Relaxed structures: Mg2Si

In Mg2Si, one Mg atom in 32 was replaced by Cr, Pd or W. All runs used one cell of 48 atoms, in which the atoms and the lattice relaxed.

Cr substituting for Mg in Mg2Si (Fm-3m), 1 in 32, spin-polarized, relaxed in r2SCAN:
{"group": "I-43m", "cell": {"a": 12.65}, "sites": [["Cr", "2a", 0, 0, 0], ["Mg", "6b", 0, 0, 0.5], ["Mg", "8c", 0.2491, 0.2491, 0.7509], ["Mg", "12d", 0, 0.25, 0.5], ["Mg", "12e", 0, 0, 0.2467], ["Mg", "24g", 0, 0.2497, 0.2497], ["Si", "8c", 0.1228, 0.1228, 0.8772], ["Si", "24g", 0.1249, 0.1249, 0.3747]]}

Cr substituting for Mg in Mg2Si (Fm-3m), 1 in 32, spin-polarized, relaxed in PBEsol:
{"group": "I-43m", "cell": {"a": 12.613}, "sites": [["Cr", "2a", 0, 0, 0], ["Mg", "6b", 0, 0, 0.5], ["Mg", "8c", 0.248, 0.248, 0.752], ["Mg", "12d", 0, 0.25, 0.5], ["Mg", "12e", 0, 0, 0.2471], ["Mg", "24g", 0.0004, 0.2494, 0.2494], ["Si", "8c", 0.1206, 0.1206, 0.8794], ["Si", "24g", 0.1251, 0.1251, 0.3748]]}

Pd substituting for Mg in Mg2Si (Fm-3m), 1 in 32, relaxed in r2SCAN:
{"group": "I-43m", "cell": {"a": 12.631}, "sites": [["Mg", "6b", 0, 0, 0.5], ["Mg", "8c", 0.2497, 0.2497, 0.7503], ["Mg", "12d", 0, 0.25, 0.5], ["Mg", "12e", 0, 0, 0.2404], ["Mg", "24g", 0.0018, 0.2495, 0.7505], ["Pd", "2a", 0, 0, 0], ["Si", "8c", 0.1231, 0.1231, 0.8769], ["Si", "24g", 0.1243, 0.1243, 0.3738]]}

Pd substituting for Mg in Mg2Si (Fm-3m), 1 in 32, relaxed in PBEsol:
{"group": "I-43m", "cell": {"a": 12.602}, "sites": [["Mg", "6b", 0, 0, 0.5], ["Mg", "8c", 0.249, 0.249, 0.751], ["Mg", "12d", 0, 0.25, 0.5], ["Mg", "12e", 0, 0, 0.2402], ["Mg", "24g", 0.0022, 0.2493, 0.7507], ["Pd", "2a", 0, 0, 0], ["Si", "8c", 0.1227, 0.1227, 0.8773], ["Si", "24g", 0.1242, 0.1242, 0.3737]]}

W substituting for Mg in Mg2Si (Fm-3m), 1 in 32, spin-polarized, relaxed in r2SCAN:
{"group": "I-43m", "cell": {"a": 12.629}, "sites": [["Mg", "6b", 0, 0, 0.5], ["Mg", "8c", 0.247, 0.247, 0.753], ["Mg", "12d", 0, 0.25, 0.5], ["Mg", "12e", 0, 0, 0.2482], ["Mg", "24g", 0.0018, 0.2497, 0.2497], ["Si", "8c", 0.1186, 0.1186, 0.8814], ["Si", "24g", 0.1251, 0.3744, 0.6256], ["W", "2a", 0, 0, 0]]}

W substituting for Mg in Mg2Si (Fm-3m), 1 in 32, spin-polarized, relaxed in PBEsol (doubtful):
{"group": "I-43m", "cell": {"a": 12.594}, "sites": [["Mg", "6b", 0, 0, 0.5], ["Mg", "8c", 0.2455, 0.2455, 0.7545], ["Mg", "12d", 0, 0.25, 0.5], ["Mg", "12e", 0, 0, 0.2493], ["Mg", "24g", 0.0026, 0.2499, 0.2499], ["Si", "8c", 0.116, 0.116, 0.884], ["Si", "24g", 0.1252, 0.3742, 0.6258], ["W", "2a", 0, 0, 0]]}
